Relaxed structures: Ti

A uniaxial stress strained pure Ti along [1-100]. Positive strain is tensile. The atoms and the rest of the lattice relaxed, so that the only stress is the imposed one.

Ti (P63/mmc), -0.8% uniaxial strain along [1-100], relaxed in PBEsol (our DFT code):
{"group": "Cmcm", "cell": {"a": 2.908, "b": 4.985, "c": 4.602}, "sites": [["Ti", "4c", 0, 0.3316, 0.75]]}

Ti (P63/mmc), -0.8% uniaxial strain along [1-100], relaxed in vdW-DF3-opt2 (Quantum ESPRESSO):
{"group": "Cmcm", "cell": {"a": 2.918, "b": 5.001, "c": 4.616}, "sites": [["Ti", "4c", 0, 0.3316, 0.75]]}

Ti (P63/mmc), -0.8% uniaxial strain along [1-100], relaxed in r2SCAN (our DFT code):
{"group": "Cmcm", "cell": {"a": 2.944, "b": 5.044, "c": 4.644}, "sites": [["Ti", "4c", 0, 0.3315, 0.75]]}

Ti (P63/mmc), -1.6% uniaxial strain along [1-100], relaxed in PBEsol (our DFT code):
{"group": "Cmcm", "cell": {"a": 2.917, "b": 4.945, "c": 4.611}, "sites": [["Ti", "4c", 0, 0.3297, 0.75]]}

Ti (P63/mmc), -1.6% uniaxial strain along [1-100], relaxed in vdW-DF3-opt2 (Quantum ESPRESSO):
{"group": "Cmcm", "cell": {"a": 2.926, "b": 4.961, "c": 4.626}, "sites": [["Ti", "4c", 0, 0.3299, 0.75]]}

Ti (P63/mmc), -1.6% uniaxial strain along [1-100], relaxed in r2SCAN (our DFT code):
{"group": "Cmcm", "cell": {"a": 2.953, "b": 5.004, "c": 4.653}, "sites": [["Ti", "4c", 0, 0.3297, 0.75]]}

Ti (P63/mmc), -2.4% uniaxial strain along [1-100], relaxed in PBEsol (our DFT code):
{"group": "Cmcm", "cell": {"a": 2.928, "b": 4.904, "c": 4.618}, "sites": [["Ti", "4c", 0, 0.3275, 0.75]]}

Ti (P63/mmc), -2.4% uniaxial strain along [1-100], relaxed in LDA (VASP):
{"group": "Cmcm", "cell": {"a": 2.899, "b": 4.843, "c": 4.556}, "sites": [["Ti", "4c", 0, 0.3259, 0.75]]}

Ti (P63/mmc), -2.4% uniaxial strain along [1-100], relaxed in vdW-DF3-opt2 (Quantum ESPRESSO):
{"group": "Cmcm", "cell": {"a": 2.936, "b": 4.92, "c": 4.635}, "sites": [["Ti", "4c", 0, 0.3278, 0.75]]}

Ti (P63/mmc), -2.4% uniaxial strain along [1-100], relaxed in r2SCAN (our DFT code):
{"group": "Cmcm", "cell": {"a": 2.963, "b": 4.963, "c": 4.661}, "sites": [["Ti", "4c", 0, 0.3278, 0.75]]}

Ti (P63/mmc), -2.4% uniaxial strain along [1-100], other dimensions held, relaxed in PBEsol (our DFT code):
{"group": "Cmcm", "cell": {"a": 2.901, "b": 4.904, "c": 4.59}, "sites": [["Ti", "4c", 0, 0.3291, 0.75]]}

Ti (P63/mmc), -2.4% uniaxial strain along [1-100], other dimensions held, relaxed in vdW-DF3-opt2 (Quantum ESPRESSO):
{"group": "Cmcm", "cell": {"a": 2.911, "b": 4.92, "c": 4.605}, "sites": [["Ti", "4c", 0, 0.3292, 0.75]]}

Ti (P63/mmc), -2.4% uniaxial strain along [1-100], other dimensions held, relaxed in r2SCAN (our DFT code):
{"group": "Cmcm", "cell": {"a": 2.936, "b": 4.963, "c": 4.635}, "sites": [["Ti", "4c", 0, 0.3293, 0.75]]}
